Crystal record: RuCo2IrSi8 (Pmmm)

This crystal was built from RuCo2NiSi8 (Pmmm; itself made from NiSi2 by substitution) by replacing Ni by Ir.

PBEsol: plane-wave DFT, gave the structure
MACE-MPA-0: machine-learned potential, relaxed for itself
r2SCAN+rVV10: meta-GGA DFT, relaxed for itself

Computing times, on virtual CPUs of a shared Intel Xeon (Granite Rapids) server
Method | k-points | One run
PBEsol | 9×6×4 | 1.8 min on 1 CPU
r2SCAN+rVV10 | 9×6×4 | 2.3 min on 4 CPUs
MACE-MPA-0 | n/a | under 1 s on 1 CPU
One run is the wall time to compute the 12-atom cell from scratch, at fixed geometry with those k-points, plus any analysis of its bands, orbitals and charges, which differs between methods.

A machine-learned potential finds that this structure, once disturbed, distorts and gains at least 48 meV per atom. The density of states is a broadened average over interpolated bands, and can be 20% or more from the value at the Fermi level itself. PBEsol: This metal's phonons change too much with the k-mesh or smearing to give. The properties listed below are for a state with no moment on Co.

The crystal is orthorhombic (Pmmm). Its primitive cell in extended XYZ format, in Å:
12
Lattice="0 3.7691 0 5.7706 0 0 0 0 -7.5397" pbc="T T T"
Si 4.191 1.885 0
Si 1.579 1.885 0
Si 1.572 0 -5.635
Si 4.199 0 -5.635
Si 4.207 1.885 -3.77
Si 1.564 1.885 -3.77
Si 1.572 0 -1.905
Si 4.199 0 -1.905
Co 2.885 1.885 -5.663
Co 2.885 1.885 -1.877
Ir 0 0 0
Ru 0 0 -3.77

At 0 K, PBEsol finds it unstable, with imaginary vibration at the zone centre (down to 87i cm⁻¹).

Formation energy (eV/atom): PBEsol gives −0.505, MACE-MPA-0 gives −0.433, r2SCAN+rVV10 gives −0.405
Volume per atom (Å³): PBEsol gives 13.67, MACE-MPA-0 gives 14.08, r2SCAN+rVV10 gives 13.62
Bulk modulus (GPa): MACE-MPA-0 gives 169
Density of states within 0.4 eV of E_F (states/eV per atom): PBEsol gives 0.37, r2SCAN+rVV10 gives 0.32

It has no band gap in PBEsol.